Relaxed structures: BaMgAu2

In BaMgAu2, every Au atom was replaced by Cu, Pd or Ag. Each began in the structure of BaMgAu2, and the atoms and the lattice relaxed within its symmetry.

BaMgAu2 (R-3m), relaxed in SOGGA (VASP):
{"group": "R-3m", "cell": {"a": 4.681, "c": 16.245}, "sites": [["Au", "6c", 0, 0, 0.202], ["Ba", "3a", 0, 0, 0], ["Mg", "3b", 0, 0, 0.5]]}

BaMgAu2 (R-3m), relaxed in LDA (GPAW):
{"group": "R-3m", "cell": {"a": 4.641, "c": 16.271}, "sites": [["Au", "6c", 0, 0, 0.2031], ["Ba", "3a", 0, 0, 0], ["Mg", "3b", 0, 0, 0.5]]}

BaMgAu2 (R-3m), relaxed in r2SCAN+rVV10+SOC (our DFT code):
{"group": "R-3m", "cell": {"a": 4.672, "c": 16.662}, "sites": [["Au", "6c", 0, 0, 0.2021], ["Ba", "3a", 0, 0, 0], ["Mg", "3b", 0, 0, 0.5]]}

BaMgAu2 (R-3m), relaxed in HSE03 (our DFT code):
{"group": "R-3m", "cell": {"a": 4.757, "c": 16.815}, "sites": [["Au", "6c", 0, 0, 0.2005], ["Ba", "3a", 0, 0, 0], ["Mg", "3b", 0, 0, 0.5]]}

BaMgAu2 (R-3m), relaxed in HSE06 (our DFT code):
{"group": "R-3m", "cell": {"a": 4.756, "c": 16.8}, "sites": [["Au", "6c", 0, 0, 0.2001], ["Ba", "3a", 0, 0, 0], ["Mg", "3b", 0, 0, 0.5]]}

BaMgAu2 (R-3m), relaxed in AM05 (SIESTA):
{"group": "R-3m", "cell": {"a": 4.724, "c": 16.39}, "sites": [["Au", "6c", 0, 0, 0.2034], ["Ba", "3a", 0, 0, 0], ["Mg", "3b", 0, 0, 0.5]]}

BaMgCu2 (R-3m), relaxed in SOGGA (VASP):
{"group": "R-3m", "cell": {"a": 4.511, "c": 16.113}, "sites": [["Ba", "3a", 0, 0, 0], ["Cu", "6c", 0, 0, 0.1884], ["Mg", "3b", 0, 0, 0.5]]}

BaMgCu2 (R-3m), relaxed in LDA (GPAW):
{"group": "R-3m", "cell": {"a": 4.441, "c": 16.1}, "sites": [["Ba", "3a", 0, 0, 0], ["Cu", "6c", 0, 0, 0.1883], ["Mg", "3b", 0, 0, 0.5]]}

BaMgCu2 (R-3m), relaxed in r2SCAN+rVV10+SOC (our DFT code):
{"group": "R-3m", "cell": {"a": 4.528, "c": 16.468}, "sites": [["Ba", "3a", 0, 0, 0], ["Cu", "6c", 0, 0, 0.1874], ["Mg", "3b", 0, 0, 0.5]]}

BaMgCu2 (R-3m), relaxed in HSE06 (our DFT code):
{"group": "R-3m", "cell": {"a": 4.635, "c": 16.504}, "sites": [["Ba", "3a", 0, 0, 0], ["Cu", "6c", 0, 0, 0.1885], ["Mg", "3b", 0, 0, 0.5]]}

BaMgPd2 (R-3m), relaxed in PBEsol (our DFT code):
{"group": "R-3m", "cell": {"a": 4.551, "c": 16.217}, "sites": [["Ba", "3a", 0, 0, 0], ["Mg", "3b", 0, 0, 0.5], ["Pd", "6c", 0, 0, 0.197]]}

BaMgPd2 (R-3m), relaxed in SOGGA (VASP):
{"group": "R-3m", "cell": {"a": 4.543, "c": 16.113}, "sites": [["Ba", "3a", 0, 0, 0], ["Mg", "3b", 0, 0, 0.5], ["Pd", "6c", 0, 0, 0.1969]]}

BaMgPd2 (R-3m), relaxed in LDA (GPAW):
{"group": "R-3m", "cell": {"a": 4.48, "c": 16.181}, "sites": [["Ba", "3a", 0, 0, 0], ["Mg", "3b", 0, 0, 0.5], ["Pd", "6c", 0, 0, 0.1979]]}

BaMgPd2 (R-3m), relaxed in r2SCAN+rVV10+SOC (our DFT code):
{"group": "R-3m", "cell": {"a": 4.559, "c": 16.418}, "sites": [["Ba", "3a", 0, 0, 0], ["Mg", "3b", 0, 0, 0.5], ["Pd", "6c", 0, 0, 0.1972]]}

BaMgPd2 (R-3m), relaxed in HSE06 (our DFT code):
{"group": "R-3m", "cell": {"a": 4.609, "c": 16.519}, "sites": [["Ba", "3a", 0, 0, 0], ["Mg", "3b", 0, 0, 0.5], ["Pd", "6c", 0, 0, 0.1969]]}

BaMgAg2 (R-3m), relaxed in SOGGA (VASP):
{"group": "R-3m", "cell": {"a": 4.774, "c": 16.474}, "sites": [["Ag", "6c", 0, 0, 0.1969], ["Ba", "3a", 0, 0, 0], ["Mg", "3b", 0, 0, 0.5]]}

BaMgAg2 (R-3m), relaxed in LDA (GPAW):
{"group": "R-3m", "cell": {"a": 4.704, "c": 16.466}, "sites": [["Ag", "6c", 0, 0, 0.1969], ["Ba", "3a", 0, 0, 0], ["Mg", "3b", 0, 0, 0.5]]}

BaMgAg2 (R-3m), relaxed in r2SCAN+rVV10+SOC (our DFT code):
{"group": "R-3m", "cell": {"a": 4.807, "c": 16.787}, "sites": [["Ag", "6c", 0, 0, 0.1968], ["Ba", "3a", 0, 0, 0], ["Mg", "3b", 0, 0, 0.5]]}

BaMgAg2 (R-3m), relaxed in HSE03 (our DFT code):
{"group": "R-3m", "cell": {"a": 4.891, "c": 16.994}, "sites": [["Ag", "6c", 0, 0, 0.1964], ["Ba", "3a", 0, 0, 0], ["Mg", "3b", 0, 0, 0.5]]}

BaMgAg2 (R-3m), relaxed in HSE06 (our DFT code):
{"group": "R-3m", "cell": {"a": 4.896, "c": 16.943}, "sites": [["Ag", "6c", 0, 0, 0.1961], ["Ba", "3a", 0, 0, 0], ["Mg", "3b", 0, 0, 0.5]]}

BaMgAg2 (R-3m), relaxed in AM05 (SIESTA):
{"group": "R-3m", "cell": {"a": 4.807, "c": 16.636}, "sites": [["Ag", "6c", 0, 0, 0.1985], ["Ba", "3a", 0, 0, 0], ["Mg", "3b", 0, 0, 0.5]]}

BaMgCu2 (R-3m), held on the lattice of BaMgAu2, relaxed in SOGGA (VASP):
{"group": "R-3m", "cell": {"a": 4.681, "c": 16.242}, "sites": [["Ba", "3a", 0, 0, 0], ["Cu", "6c", 0, 0, 0.1873], ["Mg", "3b", 0, 0, 0.5]]}

BaMgCu2 (R-3m), held on the lattice of BaMgAu2, relaxed in LDA (GPAW):
{"group": "R-3m", "cell": {"a": 4.641, "c": 16.274}, "sites": [["Ba", "3a", 0, 0, 0], ["Cu", "6c", 0, 0, 0.1866], ["Mg", "3b", 0, 0, 0.5]]}

BaMgCu2 (R-3m), held on the lattice of BaMgAu2, relaxed in r2SCAN+rVV10+SOC (our DFT code):
{"group": "R-3m", "cell": {"a": 4.672, "c": 16.658}, "sites": [["Ba", "3a", 0, 0, 0], ["Cu", "6c", 0, 0, 0.1862], ["Mg", "3b", 0, 0, 0.5]]}

BaMgCu2 (R-3m), held on the lattice of BaMgAu2, relaxed in HSE06 (our DFT code):
{"group": "R-3m", "cell": {"a": 4.757, "c": 16.794}, "sites": [["Ba", "3a", 0, 0, 0], ["Cu", "6c", 0, 0, 0.1874], ["Mg", "3b", 0, 0, 0.5]]}
